Relaxed structures: BaSrZr2O6

In BaSrZr2O6, every Sr atom was replaced by Ca or Pb. Each began in the structure of BaSrZr2O6, and the atoms and the lattice relaxed within its symmetry.

BaSrZr2O6 (P4/mmm), unstable to distortion according to a learned potential, relaxed in WC (Quantum ESPRESSO):
{"group": "P4/mmm", "cell": {"a": 4.162, "c": 8.324}, "sites": [["Ba", "1d", 0.5, 0.5, 0.5], ["O", "1a", 0, 0, 0], ["O", "1b", 0, 0, 0.5], ["O", "4i", 0, 0.5, 0.2435], ["Sr", "1c", 0.5, 0.5, 0], ["Zr", "2g", 0, 0, 0.2469]]}

BaSrZr2O6 (P4/mmm), unstable to distortion according to a learned potential, relaxed in LAK (VASP):
{"group": "P4/mmm", "cell": {"a": 4.208, "c": 8.417}, "sites": [["Ba", "1d", 0.5, 0.5, 0.5], ["O", "1a", 0, 0, 0], ["O", "1b", 0, 0, 0.5], ["O", "4i", 0, 0.5, 0.2429], ["Sr", "1c", 0.5, 0.5, 0], ["Zr", "2g", 0, 0, 0.2462]]}

BaCaZr2O6 (P4/mmm), unstable to distortion according to a learned potential, relaxed in r2SCAN (VASP):
{"group": "P4/mmm", "cell": {"a": 4.16, "c": 8.316}, "sites": [["Ba", "1d", 0.5, 0.5, 0.5], ["Ca", "1c", 0.5, 0.5, 0], ["O", "1a", 0, 0, 0], ["O", "1b", 0, 0, 0.5], ["O", "4i", 0, 0.5, 0.2394], ["Zr", "2g", 0, 0, 0.2446]]}

BaCaZr2O6 (P4/mmm), unstable to distortion according to a learned potential, relaxed in LAK (VASP):
{"group": "P4/mmm", "cell": {"a": 4.189, "c": 8.375}, "sites": [["Ba", "1d", 0.5, 0.5, 0.5], ["Ca", "1c", 0.5, 0.5, 0], ["O", "1a", 0, 0, 0], ["O", "1b", 0, 0, 0.5], ["O", "4i", 0, 0.5, 0.2385], ["Zr", "2g", 0, 0, 0.2438]]}

BaPbZr2O6 (P4/mmm), unstable to distortion according to a learned potential, relaxed in WC (Quantum ESPRESSO):
{"group": "P4/mmm", "cell": {"a": 4.169, "c": 8.332}, "sites": [["Ba", "1d", 0.5, 0.5, 0.5], ["O", "1a", 0, 0, 0], ["O", "1b", 0, 0, 0.5], ["O", "4i", 0, 0.5, 0.2488], ["Pb", "1c", 0.5, 0.5, 0], ["Zr", "2g", 0, 0, 0.2475]]}

BaPbZr2O6 (P4/mmm), unstable to distortion according to a learned potential, relaxed in LAK (VASP):
{"group": "P4/mmm", "cell": {"a": 4.222, "c": 8.438}, "sites": [["Ba", "1d", 0.5, 0.5, 0.5], ["O", "1a", 0, 0, 0], ["O", "1b", 0, 0, 0.5], ["O", "4i", 0, 0.5, 0.2487], ["Pb", "1c", 0.5, 0.5, 0], ["Zr", "2g", 0, 0, 0.2477]]}

BaCaZr2O6 (P4/mmm), held on the lattice of BaSrZr2O6, relaxed in r2SCAN (VASP):
{"group": "P4/mmm", "cell": {"a": 4.178, "c": 8.356}, "sites": [["Ba", "1d", 0.5, 0.5, 0.5], ["Ca", "1c", 0.5, 0.5, 0], ["O", "1a", 0, 0, 0], ["O", "1b", 0, 0, 0.5], ["O", "4i", 0, 0.5, 0.2394], ["Zr", "2g", 0, 0, 0.2444]]}

BaCaZr2O6 (P4/mmm), held on the lattice of BaSrZr2O6, relaxed in LAK (VASP):
{"group": "P4/mmm", "cell": {"a": 4.208, "c": 8.417}, "sites": [["Ba", "1d", 0.5, 0.5, 0.5], ["Ca", "1c", 0.5, 0.5, 0], ["O", "1a", 0, 0, 0], ["O", "1b", 0, 0, 0.5], ["O", "4i", 0, 0.5, 0.2387], ["Zr", "2g", 0, 0, 0.2437]]}
